Cubic Li8SeO3 from first principles

Li8SeO3 was modelled from Li2O (Fm-3m) by replacing 25% of the O by Se in an ordered pattern.

How was it computed?
Structure relaxed by PBEsol in the program VASP. Also run on that structure: the hybrid HSE06@PBE (GPAW) and r2SCAN (GPAW). Relaxed separately: PBE (Quantum ESPRESSO).

Computing times, on virtual CPUs of a shared server
Method | k-points | One run
PBEsol (VASP) | 6×6×6 | not given
PBE (Quantum ESPRESSO) | 6×6×6 | not given
r2SCAN (GPAW) | 6×6×6 | 2 min on 2 CPUs
HSE06@PBE (GPAW) | 3×3×3 | 36 s on 2 CPUs
One run is the wall time to compute the 12-atom cell from scratch, at fixed geometry with those k-points, plus any analysis of its bands, orbitals and charges, which differs between methods.

A machine-learned potential finds that this structure, once disturbed, distorts and gains at least 77 meV per atom.

What does the calculation predict?
Band gap (eV): PBEsol gives 2.65, HSE06@PBE gives 4.05, r2SCAN gives 3.36, PBE gives 2.73
Volume per atom (Å³): PBEsol gives 10.29, PBE gives 10.61
Mean static permittivity: PBEsol gives 11.8, PBE gives 14.6
Bulk modulus (GPa): PBEsol gives 62, PBE gives 58
Harmonic-mean electron mass (m_e): PBEsol gives 0.557, r2SCAN gives 0.571, PBE gives 0.562
Harmonic-mean hole mass (m_e): PBE gives 0.95
Mean electronic permittivity: PBEsol gives 3.52, PBE gives 3.47
Shear modulus (GPa): PBEsol gives 36, PBE gives 29
Debye temperature from elasticity (K): PBEsol gives 579, PBE gives 528

In PBEsol the gap is direct in this ordered cell; the valence edge is mainly O p and Se p; the conduction edge is mainly Li p and Li s.

What is known of its stability?
At 0 K, PBEsol finds it unstable, with imaginary vibration at the zone centre (down to 152i cm⁻¹).

Where are the atoms?
Cubic, Pm-3m (No. 221), with a = 4.980 Å
Li 8g (0.268, 0.268, 0.268)
Se 1a (0, 0, 0)
O 3c (0, 1/2, 1/2)